Relaxed structures: CdO

The crystal structure of CdO was changed from wurtzite to Cmc21, zinc blende or rocksalt. The composition was held, and the atoms and the lattice relaxed within each structure's symmetry.

CdO (P63mc), started as wurtzite, relaxed in r2SCAN (VASP):
{"group": "P6_3mc", "cell": {"a": 3.665, "c": 5.663}, "sites": [["Cd", "2b", "1/3", "2/3", 0.5046], ["O", "2b", "1/3", "2/3", 0.8981]]}

CdO (F-43m), relaxed in r2SCAN (VASP):
{"group": "F-43m", "cell": {"a": 5.094}, "sites": [["Cd", "4a", 0, 0, 0], ["O", "4d", 0.25, 0.25, 0.75]]}

CdO (F-43m), relaxed in HSE06 (VASP):
{"group": "F-43m", "cell": {"a": 5.096}, "sites": [["Cd", "4a", 0, 0, 0], ["O", "4d", 0.25, 0.25, 0.75]]}

CdO (Fm-3m), relaxed in r2SCAN (VASP):
{"group": "Fm-3m", "cell": {"a": 4.724}, "sites": [["Cd", "4a", 0, 0, 0], ["O", "4b", 0, 0, 0.5]]}

CdO (Fm-3m), relaxed in LDA (GPAW):
{"group": "Fm-3m", "cell": {"a": 4.631}, "sites": [["Cd", "4a", 0, 0, 0], ["O", "4b", 0, 0, 0.5]]}
